Relaxed structures: HfSnS2Se2

In HfSnS2Se2, every Hf atom was replaced by Ti, Ge, Zr or Nb. Each began in the structure of HfSnS2Se2, and the atoms and the lattice relaxed within its symmetry.

TiSnS2Se2 (P3m1), relaxed in r2SCAN+D3(BJ):
{"group": "P3m1", "cell": {"a": 3.621, "c": 11.985}, "sites": [["S", "1b", "1/3", "2/3", 0.8811], ["S", "1c", "2/3", "1/3", 0.634], ["Se", "1b", "1/3", "2/3", 0.3741], ["Se", "1c", "2/3", "1/3", 0.1143], ["Sn", "1a", 0, 0, 0.5104], ["Ti", "1a", 0, 0, 0.9861]]}

TiSnS2Se2 (P3m1), relaxed in PBE+D3(BJ):
{"group": "P3m1", "cell": {"a": 3.607, "c": 11.683}, "sites": [["S", "1b", "1/3", "2/3", 0.878], ["S", "1c", "2/3", "1/3", 0.639], ["Se", "1b", "1/3", "2/3", 0.3676], ["Se", "1c", "2/3", "1/3", 0.1195], ["Sn", "1a", 0, 0, 0.5101], ["Ti", "1a", 0, 0, 0.9859]]}

GeSnS2Se2 (P3m1), relaxed in PBE+D3(BJ):
{"group": "P3m1", "cell": {"a": 3.634, "c": 11.758}, "sites": [["Ge", "1a", 0, 0, 0.9894], ["S", "1b", "1/3", "2/3", 0.8748], ["S", "1c", "2/3", "1/3", 0.6384], ["Se", "1b", "1/3", "2/3", 0.3699], ["Se", "1c", "2/3", "1/3", 0.1163], ["Sn", "1a", 0, 0, 0.5112]]}

ZrSnS2Se2 (P3m1), relaxed in r2SCAN+D3(BJ):
{"group": "P3m1", "cell": {"a": 3.735, "c": 12.092}, "sites": [["S", "1b", "1/3", "2/3", 0.8742], ["S", "1c", "2/3", "1/3", 0.6287], ["Se", "1b", "1/3", "2/3", 0.3774], ["Se", "1c", "2/3", "1/3", 0.1221], ["Sn", "1a", 0, 0, 0.5092], ["Zr", "1a", 0, 0, 0.9884]]}

NbSnS2Se2 (P3m1), relaxed in r2SCAN+D3(BJ):
{"group": "P3m1", "cell": {"a": 3.597, "c": 12.092}, "sites": [["Nb", "1a", 0, 0, 0.9876], ["S", "1b", "1/3", "2/3", 0.8714], ["S", "1c", "2/3", "1/3", 0.634], ["Se", "1b", "1/3", "2/3", 0.3749], ["Se", "1c", "2/3", "1/3", 0.1212], ["Sn", "1a", 0, 0, 0.5109]]}

NbSnS2Se2 (P3m1), relaxed in PBE+D3(BJ):
{"group": "P3m1", "cell": {"a": 3.577, "c": 11.783}, "sites": [["Nb", "1a", 0, 0, 0.9876], ["S", "1b", "1/3", "2/3", 0.8672], ["S", "1c", "2/3", "1/3", 0.6394], ["Se", "1b", "1/3", "2/3", 0.3684], ["Se", "1c", "2/3", "1/3", 0.1265], ["Sn", "1a", 0, 0, 0.5109]]}

TiSnS2Se2 (P3m1), held on the lattice of HfSnS2Se2, relaxed in r2SCAN+D3(BJ):
{"group": "P3m1", "cell": {"a": 3.715, "c": 12.151}, "sites": [["S", "1b", "1/3", "2/3", 0.8862], ["S", "1c", "2/3", "1/3", 0.6298], ["Se", "1b", "1/3", "2/3", 0.3778], ["Se", "1c", "2/3", "1/3", 0.1102], ["Sn", "1a", 0, 0, 0.51], ["Ti", "1a", 0, 0, 0.986]]}

TiSnS2Se2 (P3m1), held on the lattice of HfSnS2Se2, relaxed in PBE+D3(BJ):
{"group": "P3m1", "cell": {"a": 3.706, "c": 11.893}, "sites": [["S", "1b", "1/3", "2/3", 0.8845], ["S", "1c", "2/3", "1/3", 0.6335], ["Se", "1b", "1/3", "2/3", 0.3715], ["Se", "1c", "2/3", "1/3", 0.1152], ["Sn", "1a", 0, 0, 0.509], ["Ti", "1a", 0, 0, 0.9862]]}
